Magnetic moments of TlCoAlF6 (P321)

The starting structure is that of LiMgAlF6 (P321), with Mg replaced by Co, and Li replaced by Tl.

Method
VASP relaxed the atoms and the lattice in PBE+U, with PBE PAW potentials (F, Al, Co, Tl_d), a 520 eV cutoff, Gaussian smearing of 0.05 eV, U = 3.32 eV on Co d and 3×3×5 k-points along the computed cell's own vectors. r2SCAN was run once at that geometry, with no U, from the same starting spins. The spins are collinear and spin–orbit coupling is left out, so no moment has an orbital part. An atom's moment is the part within a sphere round it, so the atoms' moments needn't add up to the cell's. In a test, such moments on V to Ni lay typically 0.2 to 0.4 μB from measured ordered moments. In a test, a search of spin orders like the one below ended with antiparallel spins for three in four known antiferromagnets, and with parallel ones for seven in eight ferromagnets.

Computing times, on virtual CPUs of a shared server
Method | k-points | Work | Runs | Total CPU time
PBE+U (VASP) | 3×3×5 | 1 cell of 27 atoms, relaxed | 3 | 3 h
r2SCAN (VASP) | 3×3×5 | 1 cell of 27 atoms, fixed geometry | 1 | 82 min
A total includes any relaxation, mostly from another method's geometry, and further runs for band edges, spin states, other properties or references, whose cells and meshes can differ.

A machine-learned potential finds that the relaxed structure, once disturbed, distorts and gains about 26 meV per atom or more. The PBE+U formation energy is against the pure elements, each relaxed by the same method but with no U on Co. It includes the fitted corrections of Wang et al. (2021) that the Materials Project uses: −0.462 eV for each F and −1.638 eV for each Co. In a test on known compounds, such values lay typically 0.05 eV per atom from measured enthalpies, and over 0.18 in one case of ten. It doesn't show whether the crystal is stable against other compounds.

Results
Property | Method and value
Net spin moment of the 27-atom cell | PBE+U gives 9.00 μB, r2SCAN gives 9.02 μB
Formation energy | PBE+U gives −2.822 eV/atom
Volume | PBE+U gives 14.09 Å³ per atom

In PBE+U the state given has parallel spins, and a gap at the computed k-points. Its spins started with sizes of 4 μB on Co. The crystal was first relaxed from a start with parallel spins, and one other pattern of signs was then tried at that geometry. The first state is the one given. The other had antiparallel spins that don't cancel, with a net moment of 3.00 μB for this cell, and lay within 1 meV per atom of Co of it, above or below. So small a difference leaves the true order open. The relaxation kept the symmetry of the atoms and their starting spins. Any distortions of under 0.02 Å were then averaged out.

Structure
The crystal is trigonal, P321 (No. 150), with a = 9.341 Å, c = 5.036 Å. These and the sites are of the conventional cell, and the computed one has 27 atoms.

Element | Site | Position | Spin moment in PBE+U (μB) | Spin moment in r2SCAN (μB)
F | 6g | 0.0443, 0.1797, 0.2138 | 0.02 | 0.02
F | 6g | 0.1546, 0.5451, 0.2647 | 0.02 | 0.03
F | 6g | 0.4923, 0.1978, 0.2709 | 0.02 | 0.02
Al | 1a | 0, 0, 0 | 0.00 | 0.00
Al | 2d | 1/3, 2/3, 0.4984 | 0.01 | 0.01
Co | 3e | 0, 0.3601, 0 | 2.82 | 2.79
Tl | 3f | 0, 0.7000, 1/2 | 0.00 | 0.00